Monoclinic PtReTe4 from first principles

This crystal was built from PtMoSe4 (P2/m; itself made from PtSe2 by substitution) by replacing Mo by Re, then replacing Se by Te.

rev-vdW-DF2: plane-wave DFT (VASP), gave the structure
r2SCAN: meta-GGA DFT (VASP), at the rev-vdW-DF2 geometry

Computing times, on virtual CPUs of a shared server
Method | k-points | One run
rev-vdW-DF2 (VASP) | 8×12×6 | 3.3 min on 8 CPUs
r2SCAN (VASP) | 8×12×6 | 6.4 min on 8 CPUs
One run is the wall time to compute the 6-atom cell from scratch, at fixed geometry with those k-points, plus any analysis of its bands, orbitals and charges, which differs between methods.

A machine-learned potential finds that this structure, once disturbed, distorts and gains at least 57 meV per atom. The density of states is a broadened average over interpolated bands, and can be 20% or more from the value at the Fermi level itself. The spins were started parallel, and another order may lie lower.

The crystal is monoclinic (P2/m). Its primitive cell in extended XYZ format, in Å:
6
Lattice="5.6534 0 -0.0897 0 3.8512 0 -0.0902 0 7.0271" pbc="T T T"
Te 1.416 1.926 5.865
Te 4.167 0 4.654
Te 1.396 0 2.284
Te 4.147 1.926 1.072
Re 0 0 0
Pt -0.045 1.926 3.514

Property | rev-vdW-DF2 | r2SCAN
Formation energy (eV/atom) | −0.022 | n/a
Spin moment per atom (μB) | 0.10 | 0.22
Volume per atom (Å³) | 25.49 | n/a
Density of states at E_F (states/eV per atom) | 0.67 | 0.52

It has no band gap in rev-vdW-DF2, and the states at the Fermi level are mainly Re d and Te p.